Relaxed structures: Sn2PbZrO6

In Sn2PbZrO6, every Sn atom was replaced by Mg or Ca. Each began in the structure of Sn2PbZrO6, and the atoms and the lattice relaxed within its symmetry.

Sn2PbZrO6 (Fm-3m), unstable to distortion according to a learned potential, relaxed in r2SCAN (VASP):
{"group": "Fm-3m", "cell": {"a": 8.368}, "sites": [["O", "24e", 0, 0, 0.2535], ["Pb", "4a", 0, 0, 0], ["Sn", "8c", 0.25, 0.25, 0.25], ["Zr", "4b", 0, 0, 0.5]]}

Mg2PbZrO6 (Fm-3m), unstable to distortion according to a learned potential, relaxed in r2SCAN (VASP):
{"group": "Fm-3m", "cell": {"a": 8.24}, "sites": [["Mg", "8c", 0.25, 0.25, 0.25], ["O", "24e", 0, 0, 0.2529], ["Pb", "4a", 0, 0, 0], ["Zr", "4b", 0, 0, 0.5]]}

Ca2PbZrO6 (Fm-3m), unstable to distortion according to a learned potential, relaxed in r2SCAN (VASP):
{"group": "Fm-3m", "cell": {"a": 8.303}, "sites": [["Ca", "8c", 0.25, 0.25, 0.25], ["O", "24e", 0, 0, 0.2534], ["Pb", "4a", 0, 0, 0], ["Zr", "4b", 0, 0, 0.5]]}
